Relaxed structures: K6AsBi

Films of K6AsBi with (11-20) faces were cut to different thicknesses. Each has the bulk's composition, and bare surfaces. The in-plane lattice was held at the bulk's, and all atoms relaxed.

K6AsBi (P-6m2), relaxed in r2SCAN:
{"group": "P-6m2", "cell": {"a": 5.995, "c": 10.603}, "sites": [["As", "1f", "2/3", "1/3", 0.5], ["Bi", "1c", "1/3", "2/3", 0], ["K", "1a", 0, 0, 0], ["K", "1b", 0, 0, 0.5], ["K", "2h", "1/3", "2/3", 0.3389], ["K", "2i", "2/3", "1/3", 0.1775]]}

The (11-20) surface of K6AsBi (P-6m2), 5.9 Å film, relaxed in r2SCAN:
16
Lattice="10.6027 0 0 0 10.3844 0 0 0 15.975" pbc="T T F"
K 0 4.49 5.929
K 5.301 6.029 6.11
K 3.537 1.57 6.618
K 7.066 1.57 6.618
K 1.997 8.764 6.698
K 8.606 8.764 6.698
Bi 0 1.319 7.229
As 5.301 9.033 7.476
As 5.301 3.841 8.499
Bi 0 6.511 8.745
K 1.997 3.572 9.277
K 8.606 3.572 9.277
K 3.537 6.762 9.357
K 7.066 6.762 9.357
K 5.301 0.837 9.865
K 0 9.682 10.046

The (11-20) surface of K6AsBi (P-6m2), 5.9 Å film, relaxed in PBEsol:
16
Lattice="10.5297 0 0 0 10.305 0 0 0 15.975" pbc="T T F"
K 0 4.459 5.947
K 5.265 5.961 6.133
K 3.504 1.585 6.619
K 7.026 1.585 6.619
K 1.985 8.681 6.684
K 8.545 8.681 6.684
Bi 0 1.303 7.233
As 5.265 8.965 7.453
As 5.265 3.812 8.522
Bi 0 6.456 8.742
K 1.985 3.529 9.291
K 8.545 3.529 9.291
K 3.504 6.737 9.356
K 7.026 6.737 9.356
K 5.265 0.808 9.842
K 0 9.612 10.028

The (11-20) surface of K6AsBi (P-6m2), 8.9 Å film, relaxed in r2SCAN:
24
Lattice="10.6027 0 0 0 10.3844 0 0 0 18.9499" pbc="T T F"
K 2.056 8.688 6.225
K 8.547 8.688 6.225
K 3.476 1.514 6.292
K 7.127 1.514 6.292
K 0 4.763 6.315
Bi 0 1.376 6.445
K 5.301 5.671 6.611
As 5.301 8.955 6.81
K 5.301 0.449 9.475
K 1.943 3.375 9.475
K 8.659 3.375 9.475
As 5.301 3.851 9.475
Bi 0 6.581 9.475
K 3.56 7.277 9.475
K 7.042 7.277 9.475
K 0 10.094 9.475
As 5.301 8.955 12.14
K 5.301 5.671 12.339
Bi 0 1.376 12.505
K 0 4.763 12.635
K 3.476 1.514 12.658
K 7.127 1.514 12.658
K 2.056 8.688 12.725
K 8.547 8.688 12.725

The (11-20) surface of K6AsBi (P-6m2), 8.9 Å film, relaxed in PBEsol:
24
Lattice="10.5297 0 0 0 10.305 0 0 0 18.9499" pbc="T T F"
K 2.046 8.584 6.231
K 8.484 8.584 6.231
K 3.439 1.536 6.296
K 7.09 1.536 6.296
K 0 4.715 6.328
Bi 0 1.332 6.493
K 5.265 5.628 6.619
As 5.265 8.912 6.843
K 5.265 0.486 9.475
K 1.951 3.369 9.475
K 8.578 3.369 9.475
As 5.265 3.853 9.475
Bi 0 6.509 9.475
K 3.517 7.222 9.475
K 7.013 7.222 9.475
K 0 9.978 9.475
As 5.265 8.912 12.107
K 5.265 5.628 12.331
Bi 0 1.332 12.457
K 0 4.715 12.622
K 3.439 1.536 12.654
K 7.09 1.536 12.654
K 2.046 8.584 12.719
K 8.484 8.584 12.719

The (11-20) surface of K6AsBi (P-6m2), 11.9 Å film, relaxed in r2SCAN:
32
Lattice="10.6027 0 0 0 10.3844 0 0 0 21.9249" pbc="T T F"
K 0 4.729 5.854
K 5.301 5.67 6.436
K 2 8.727 6.387
K 8.603 8.727 6.387
Bi 0 1.434 6.638
K 3.569 1.471 6.647
K 7.034 1.471 6.647
As 5.301 8.873 7.08
Bi 0 6.698 8.917
K 1.925 3.532 9.145
K 8.678 3.532 9.145
As 5.301 3.599 9.125
K 3.517 7.11 9.435
K 7.086 7.11 9.435
K 0 10.221 9.708
K 5.301 0.174 9.835
K 5.301 5.367 12.09
K 0 5.029 12.217
K 3.517 1.917 12.49
K 7.086 1.917 12.49
K 1.925 8.724 12.78
K 8.678 8.724 12.78
As 5.301 8.791 12.8
Bi 0 1.505 13.007
As 5.301 3.681 14.845
Bi 0 6.626 15.287
K 3.569 6.663 15.278
K 7.034 6.663 15.278
K 5.301 0.478 15.489
K 2 3.534 15.538
K 8.603 3.534 15.538
K 0 9.921 16.071

The (11-20) surface of K6AsBi (P-6m2), 11.9 Å film, relaxed in PBEsol:
32
Lattice="10.5297 0 0 0 10.305 0 0 0 21.9249" pbc="T T F"
K 0 4.686 5.908
K 5.265 5.638 6.43
K 1.984 8.647 6.422
K 8.546 8.647 6.422
Bi 0 1.413 6.68
K 3.535 1.481 6.671
K 6.994 1.481 6.671
As 5.265 8.814 7.099
Bi 0 6.637 8.922
As 5.265 3.599 9.104
K 1.922 3.502 9.168
K 8.608 3.502 9.168
K 3.48 7.039 9.413
K 7.05 7.039 9.413
K 0 10.139 9.72
K 5.265 0.174 9.838
K 5.265 5.326 12.087
K 0 4.987 12.205
K 3.48 1.887 12.512
K 7.05 1.887 12.512
K 1.922 8.655 12.757
K 8.608 8.655 12.757
As 5.265 8.752 12.821
Bi 0 1.485 13.003
As 5.265 3.662 14.826
Bi 0 6.566 15.245
K 3.535 6.633 15.254
K 6.994 6.633 15.254
K 5.265 0.485 15.495
K 1.984 3.495 15.503
K 8.546 3.495 15.503
K 0 9.838 16.017

The (11-20) surface of K6AsBi (P-6m2), 14.9 Å film, relaxed in r2SCAN:
40
Lattice="10.6027 0 0 0 10.3844 0 0 0 24.8998" pbc="T T F"
K 0 4.778 5.975
K 2.032 8.664 6.345
K 8.571 8.664 6.345
Bi 0 1.441 6.437
K 5.301 5.581 6.544
K 3.533 1.453 6.593
K 7.07 1.453 6.593
As 5.301 8.822 6.999
Bi 0 6.727 9.103
K 1.857 3.471 9.301
K 8.746 3.471 9.301
As 5.301 3.597 9.403
K 0 10.236 9.448
K 3.591 7.038 9.503
K 7.011 7.038 9.503
K 5.301 0.161 9.72
Bi 0 1.712 12.45
K 3.528 2.01 12.45
K 7.075 2.01 12.45
K 0 5.245 12.45
K 5.301 5.305 12.45
As 5.301 8.648 12.45
K 1.961 8.781 12.45
K 8.642 8.781 12.45
K 5.301 0.161 15.18
K 3.591 7.038 15.397
K 7.011 7.038 15.397
As 5.301 3.597 15.497
K 0 10.236 15.451
K 1.857 3.471 15.598
K 8.746 3.471 15.598
Bi 0 6.727 15.797
As 5.301 8.822 17.901
K 3.533 1.453 18.307
K 7.07 1.453 18.307
K 5.301 5.581 18.356
Bi 0 1.441 18.463
K 2.032 8.664 18.555
K 8.571 8.664 18.555
K 0 4.778 18.925

The (11-20) surface of K6AsBi (P-6m2), 14.9 Å film, relaxed in PBEsol:
40
Lattice="10.5297 0 0 0 10.305 0 0 0 24.8998" pbc="T T F"
K 0 4.717 6.007
K 2.018 8.552 6.39
K 8.512 8.552 6.39
Bi 0 1.399 6.479
K 3.495 1.443 6.611
K 7.035 1.443 6.611
K 5.265 5.53 6.591
As 5.265 8.758 7.046
Bi 0 6.661 9.097
K 1.858 3.454 9.314
K 8.672 3.454 9.314
As 5.265 3.586 9.427
K 3.55 6.989 9.528
K 6.98 6.989 9.528
K 0 10.148 9.469
K 5.265 0.179 9.738
Bi 0 1.702 12.45
K 3.488 2.035 12.45
K 7.042 2.035 12.45
K 0 5.222 12.45
K 5.265 5.289 12.45
As 5.265 8.6 12.45
K 1.967 8.752 12.45
K 8.563 8.752 12.45
K 5.265 0.179 15.162
K 3.55 6.989 15.372
K 6.98 6.989 15.372
K 0 10.148 15.431
As 5.265 3.586 15.472
K 1.858 3.454 15.586
K 8.672 3.454 15.586
Bi 0 6.661 15.802
As 5.265 8.758 17.854
K 3.495 1.443 18.289
K 7.035 1.443 18.289
K 5.265 5.53 18.309
Bi 0 1.399 18.42
K 2.018 8.552 18.51
K 8.512 8.552 18.51
K 0 4.717 18.892
